Relaxed structures: CdHgSSe

In CdHgSSe, a fraction x of the Cd atoms was replaced by Pb. Every composition used one cell of 12 atoms with 3 of these sites, and the atoms and the lattice relaxed.

PbHgSSe (P3m1), relaxed in LDA (GPAW):
{"group": "P3m1", "cell": {"a": 4.283, "c": 7.698}, "sites": [["Hg", "1a", 0, 0, 0.4888], ["Pb", "1c", "2/3", "1/3", 0.0017], ["S", "1a", 0, 0, 0.1569], ["Se", "1c", "2/3", "1/3", 0.6006]]}
